Relaxed structures: InAsS3

One point defect at a time was put into a sheet of InAsS3: As-on-S antisite (next to 2 As and 1 In); S vacancy (next to 1 As and 2 In). The perfect cell has 20 atoms. Its lattice was held, and the atoms relaxed.

A neutral As-on-S antisite (next to 2 As and 1 In) in a sheet of InAsS3, 20-atom cell, relaxed in r2SCAN:
20
Lattice="3.6969 -6.3651 0 3.6969 6.3651 0 0 0 19.4514" pbc="T T F"
S 3.666 -2.181 6.538
S 3.727 4.184 6.538
S 5.545 1.135 6.683
S 1.848 1.16 6.66
As 1.848 -3.149 7.769
As 1.848 3.161 7.778
In 0.004 -0.005 8.104
In 3.693 -0.005 8.104
S 1.848 -1.034 9.635
S 3.726 -4.141 9.665
S 5.545 -0.947 9.727
S 3.668 2.224 9.665
In 5.545 -3.173 11.301
In 5.545 3.143 11.363
As 3.739 0.009 11.748
As 7.352 0.009 11.748
S 3.709 -2.034 12.757
S 3.685 4.331 12.757
S 1.848 1.003 12.882
As 5.545 1.069 13.093

A neutral As-on-S antisite (next to 2 As and 1 In) in a sheet of InAsS3, 20-atom cell, relaxed in PBEsol:
20
Lattice="3.6688 -6.3113 0 3.6688 6.3113 0 0 0 19.4514" pbc="T T F"
S 3.641 -2.183 6.587
S 3.697 4.128 6.587
S 5.503 1.14 6.691
S 1.834 1.165 6.667
As 1.834 -3.126 7.872
As 1.834 3.14 7.875
In 3.661 -0.015 8.057
In 3.676 6.296 8.057
S 3.699 -4.127 9.66
S 1.834 -1.033 9.659
S 5.503 -0.954 9.739
S 3.639 2.185 9.66
In 5.503 -3.148 11.352
In 5.503 3.141 11.406
As 3.718 0.027 11.637
As 7.289 0.027 11.637
S 3.683 -1.984 12.75
S 1.834 0.984 12.823
S 3.654 4.327 12.75
As 5.503 1.042 13.045

A neutral S vacancy (next to 1 As and 2 In) in a sheet of InAsS3, 20-atom cell, relaxed in r2SCAN:
19
Lattice="3.6969 -6.3651 0 3.6969 6.3651 0 0 0 19.4514" pbc="T T F"
S 3.487 -2.187 6.317
S 5.646 1.07 6.531
S 1.881 1.01 6.737
S 3.718 4.077 6.654
As 1.971 -3.24 7.569
In 3.801 -0.204 7.911
As 2.13 2.984 7.986
In 3.692 -6.3 8.196
S 3.573 2.027 9.5
S 5.553 -1.039 9.621
S 1.902 -1.012 9.877
S 3.615 -4.323 10.078
In 5.227 3.268 11.385
As 3.363 -0.029 11.573
As 3.529 -5.938 11.713
In 2.234 3.61 11.816
S 3.558 -1.933 12.78
S 1.763 1.072 12.906
S 5.583 1.29 12.977

A neutral S vacancy (next to 1 As and 2 In) in a sheet of InAsS3, 20-atom cell, relaxed in PBEsol:
19
Lattice="3.6688 -6.3113 0 3.6688 6.3113 0 0 0 19.4514" pbc="T T F"
S 3.506 -2.219 6.518
S 5.517 1.085 6.597
S 1.826 1.08 6.715
S 3.639 4.05 6.702
As 5.536 3.085 7.779
In 3.689 -0.145 7.974
As 1.98 3.002 8.044
In 7.303 0.016 8.101
S 3.551 2.054 9.583
S 5.488 -1.01 9.715
S 1.827 -0.982 9.775
S 3.597 -4.249 9.961
In 5.275 3.318 11.436
As 3.601 -5.994 11.502
As 3.551 0.015 11.537
In 2.283 3.515 11.793
S 3.62 -1.94 12.774
S 1.797 1.077 12.814
S 5.474 1.116 12.809
